Trigonal Sn3NO4F3 from first principles

This crystal was derived from Sn3PO4F3 (R3) by replacing P by N.

We optimised the atoms and lattice with plane-wave r2SCAN, keeping the symmetry. We then ran the hybrid HSE06 on the result. For comparison we relaxed it with PBEsol and the machine-learned potential SevenNet-0.

Computing times, on virtual CPUs of a shared AMD EPYC server
Method | k-points | One run
r2SCAN | 6×6×6 | 97 s on 1 CPU
PBEsol | 6×6×6 | 54 s on 1 CPU
r2SCAN+rVV10 | 6×6×6 | 50 s on 1 CPU
DD-r2SCANH | 4×4×4 | 2.4 min on 2 CPUs
HSE06 | 4×4×4 | 73 s on 2 CPUs
SevenNet-0 | n/a | under 1 s on 1 CPU
One run is the wall time to compute the 11-atom cell from scratch, at fixed geometry with those k-points, plus any analysis of its bands, orbitals and charges, which differs between methods. One run of DD-r2SCANH leaves out the run for its permittivity. Semilocal runs correct the energies, forces and stresses of HSE06 for a coarse k-mesh, and a single run's time leaves them out.

A machine-learned potential finds that this structure, once disturbed, distorts and gains at least 8 meV per atom. The HSE06 k-mesh is coarse, which can put its gap about 0.05 eV off.

The crystal is trigonal (R3). Its primitive cell in fractional coordinates:
a, b, c = 6.746, 6.746, 6.746 Å; α, β, γ = 113.59°, 113.59°, 113.59°
O 0.6065 0.6065 0.6065
O 0.027 0.2175 0.0234
O 0.2175 0.0234 0.027
O 0.0234 0.027 0.2175
F 0.356 0.7076 0.8241
F 0.7076 0.8241 0.356
F 0.8241 0.356 0.7076
N 0.0919 0.0919 0.0919
Sn 0.5334 0.524 0.8533
Sn 0.524 0.8533 0.5334
Sn 0.8533 0.5334 0.524

N has 3 O at 1.25 Å.

At 0 K, r2SCAN finds no imaginary vibration at the zone centre.

Property | r2SCAN | HSE06 | PBEsol | SevenNet-0
Band gap (eV) | 1.92 | 2.68 | 1.63 | n/a
Formation energy (eV/atom) | −1.379 | n/a | −1.356 | −1.350
Volume per atom (Å³) | 17.46 | n/a | 17.34 | 18.74
Mean static permittivity | 13.4 | n/a | 15.0 | n/a
Bulk modulus (GPa) | n/a | n/a | 13 | 13
Harmonic-mean electron mass (m_e) | 1.897 | 1.816 | 1.891 | n/a

In r2SCAN the gap is indirect; the conduction edge is mainly N p, O p and Sn p. The hybrid DD-r2SCANH in a DFT program disagrees on the band gap, giving 3.89 eV.